Relaxed structures: Ga3Al3AsSb5

In Ga3Al3AsSb5, one Sb atom in 10 (site 3 of 5) was replaced by Ge, Se or Te. All runs used one cell of 24 atoms, in which the atoms and the lattice relaxed.

Ge substituting for Sb (site 3 of 5) in Ga3Al3AsSb5 (P1), 1 in 10, relaxed in LDA:
24
Lattice="2.4253 -4.2083 -6.8635 -2.4272 -4.2273 6.8745 -8.5678 2.116 -6.8884" pbc="T T T"
Al -6.098 -2.094 -13.621
Ga -4.546 -2.096 -8.022
Sb -2.062 -2.103 -7.128
Ge -6.205 -6.321 -6.011
Sb -6.168 -2.103 -5.988
Ga -1.48 -4.217 -5.694
As 0.826 -4.212 -4.864
Al -5.694 -4.339 -4.688
Al -5.698 0.137 -4.695
Sb -3.242 -4.221 -3.768
Sb -3.253 0.004 -3.775
Sb -7.338 -4.187 -2.611
Sb -7.334 -0.03 -2.616
Al -2.837 -6.327 -2.287
Al -2.871 -2.103 -2.293
Sb -0.391 -6.349 -1.416
Sb -0.414 -2.086 -1.429
Ga -7.068 -2.105 -0.997
Sb -4.523 -2.112 -0.26
Al -0.093 -4.213 0.08
Ga -3.917 -4.212 1.179
As -1.618 -4.222 2.027
Ga -1.235 -6.342 3.349
Ga -1.228 -2.1 3.341

Se substituting for Sb (site 3 of 5) in Ga3Al3AsSb5 (P1), 1 in 10, relaxed in LDA:
24
Lattice="2.4287 -4.2684 -6.9122 -2.4384 -4.2652 6.9068 -8.5088 2.1192 -6.8954" pbc="T T T"
Al -6.122 -2.164 -13.684
Sb -4.926 -4.235 -9.513
Ga -4.474 -2.146 -8.019
Sb -2.005 -2.138 -7.14
Se -6.124 -6.408 -6.036
Sb -6.147 -2.14 -6.026
Ga -1.44 -4.267 -5.744
As 0.854 -4.273 -4.856
Al -5.659 -4.322 -4.628
Al -5.69 0.045 -4.638
Sb -3.169 -4.303 -3.771
Sb -3.22 0.031 -3.789
Sb -7.357 -4.319 -2.606
Al -2.821 -6.422 -2.271
Al -2.901 -2.12 -2.327
Sb -0.353 -6.421 -1.405
Sb -0.408 -2.117 -1.435
Ga -6.88 -2.145 -1.214
Sb -4.454 -2.138 -0.218
Al -0.143 -4.26 0.082
Ga -3.911 -4.278 1.181
As -1.625 -4.267 2.045
Ga -1.296 -6.399 3.31
Ga -1.285 -2.142 3.318

Te substituting for Sb (site 3 of 5) in Ga3Al3AsSb5 (P1), 1 in 10, relaxed in LDA:
24
Lattice="2.4514 -4.2833 -6.9599 -2.4541 -4.2826 6.9585 -8.5724 2.1376 -6.9444" pbc="T T T"
Sb -4.963 -4.247 -9.577
Ga -4.486 -2.145 -8.081
Sb -2.009 -2.143 -7.195
Al 2.265 -4.289 -6.881
Te -6.158 -6.427 -6.086
Sb -6.186 -2.144 -6.088
Ga -1.474 -4.282 -5.782
As 0.821 -4.286 -4.884
Al -5.681 -4.229 -4.583
Al -5.691 -0.057 -4.587
Sb -3.185 -4.296 -3.787
Sb -3.203 0.014 -3.793
Sb -7.414 -4.323 -2.617
Al -2.851 -6.431 -2.297
Al -2.874 -2.136 -2.324
Sb -0.377 -6.421 -1.437
Sb -0.391 -2.146 -1.45
Ga -6.879 -2.144 -1.271
Sb -4.46 -2.144 -0.237
Al -0.139 -4.279 0.095
Ga -3.939 -4.289 1.184
As -1.641 -4.281 2.055
Ga -1.295 -6.416 3.33
Ga -1.295 -2.152 3.337
